La2ZnGa (P4/mmm)

This crystal was built from La2PdGa (P4/mmm) by replacing Pd by Zn.

r2SCAN: meta-GGA DFT (our DFT code), gave the structure
PBEsol: plane-wave DFT (our DFT code), relaxed for itself

Computing times, on virtual CPUs of a shared AMD EPYC server
Method | k-points | One run
r2SCAN (our DFT code) | 10×10×5 | 30 s on 1 CPU
PBEsol (our DFT code) | 10×10×5 | 22 s on 1 CPU
rSCAN (GPAW) | 10×10×5 | not given
TM (VASP) | 10×10×5 | not given
HSE06 (our DFT code) | 8×8×4 | 50 s on 2 CPUs
One run is the wall time to compute the 4-atom cell from scratch, at fixed geometry with those k-points, plus any analysis of its bands, orbitals and charges, which differs between methods.

The plasma energy is the unscreened one, from the bands' slopes on the Fermi surface, which was sampled on a fine grid of its own, and not on the k-mesh. It is not the plasmon's energy, which is shifted by transitions between bands. Among metals that have been measured, Drude fits to optical data mostly come within 10% of such values for simple and noble metals. They are up to about 40% lower for transition metals and their compounds, and lower still for strongly correlated ones. The mean over directions is a root mean square. The product ρλ of resistivity and mean free path follows from the Fermi surface alone, which was sampled on a fine grid of its own, and not on the k-mesh. It assumes one mean free path λ for all electrons, and gives neither ρ nor λ by itself. The smaller it is, the less resistivity a thin film's or wire's surfaces add. As a guide to real films it is rough: among metals that have been measured, fits to resistivity against thickness match it for some, and are larger for most, at times tenfold. The mean over directions is a harmonic one.

Property | Method and value
Formation energy (eV/atom) | r2SCAN gives −0.477, PBEsol gives −0.417
Volume per atom (Å³) | r2SCAN gives 26.73, PBEsol gives 25.30
Drude plasma energy (mean over directions), in eV | r2SCAN gives 3.39, PBEsol gives 4.16
Resistivity times mean free path, ρλ (mean over directions), in 10⁻¹⁶ Ω m² | r2SCAN gives 20.6, PBEsol gives 12.0

It has no band gap in r2SCAN, and the states at the Fermi level are mainly La d. It has none in HSE06 either.

At 0 K, PBEsol finds an imaginary vibration in a supercell of 128 atoms, which may only come from too few k-points.

data_La2ZnGa
_symmetry_space_group_name_H-M 'P4/mmm'
_symmetry_Int_Tables_number 123
_cell_length_a 3.743
_cell_length_b 3.743
_cell_length_c 7.63
_cell_angle_alpha 90
_cell_angle_beta 90
_cell_angle_gamma 90
loop_
_atom_site_label
_atom_site_fract_x
_atom_site_fract_y
_atom_site_fract_z
Ga1 0.5 0.5 0.5
Zn1 0.5 0.5 0
La1 0 0 0.2538